Relaxed structures: Hf3S5Se

In a sheet of Hf3S5Se, every Hf atom was replaced by Ti, Zr or Sn. Each began in the structure of Hf3S5Se, and the atoms and the in-plane lattice relaxed within its symmetry.

A sheet of Hf3S5Se, relaxed in PBEsol:
9
Lattice="9.561 0.0004 0 -0.6842 3.5515 0 0 0 16.0748" pbc="T T F"
Se 0.691 1.975 6.491
S 4.109 0.792 6.691
S 6.806 3.153 6.692
Hf 6.142 1.183 8.131
Hf 2.75 2.372 8.133
Hf 8.861 3.549 8.124
S 2.038 0.393 9.544
S 8.206 1.581 9.552
S 4.781 2.763 9.577

A sheet of Ti3S5Se, relaxed in PBEsol:
9
Lattice="8.9255 0.0061 0 -0.6366 3.3043 0 0 0 15.9814" pbc="T T F"
Se 0.655 1.84 6.472
S 3.828 0.737 6.665
S 6.361 2.939 6.657
Ti 5.732 1.104 8.067
Ti 2.587 2.212 8.11
Ti 8.265 3.306 8.096
S 1.896 0.365 9.477
S 7.649 1.474 9.481
S 4.473 2.575 9.506

A sheet of Zr3S5Se, relaxed in PBEsol (doubtful):
9
Lattice="9.6546 0.0007 0 -0.6908 3.5856 0 0 0 16.1206" pbc="T T F"
Se 0.7 1.994 6.518
S 4.144 0.798 6.716
S 6.876 3.184 6.713
Zr 6.202 1.195 8.151
Zr 2.778 2.395 8.166
Zr 8.948 3.583 8.158
S 2.057 0.396 9.578
S 8.282 1.596 9.582
S 4.832 2.79 9.603

A sheet of Sn3S5Se, relaxed in PBEsol:
9
Lattice="9.7091 0.0001 0 -0.6949 3.6071 0 0 0 16.0843" pbc="T T F"
Se 0.691 2.004 6.49
S 4.192 0.808 6.668
S 6.907 3.201 6.677
Sn 6.239 1.202 8.15
Sn 2.79 2.408 8.121
Sn 8.999 3.604 8.118
S 2.075 0.4 9.578
S 8.331 1.605 9.598
S 4.847 2.804 9.615

A sheet of Ti3S5Se, held on the lattice of Hf3S5Se, relaxed in PBEsol:
9
Lattice="9.5582 -0.0023 0 -0.685 3.5557 0 0 0 16.0748" pbc="T T F"
Se 0.703 1.979 6.645
S 4.078 0.786 6.813
S 6.802 3.154 6.805
Ti 6.113 1.178 8.039
Ti 2.789 2.381 8.196
Ti 8.868 3.552 8.182
S 2.042 0.393 9.429
S 8.178 1.576 9.395
S 4.793 2.767 9.43
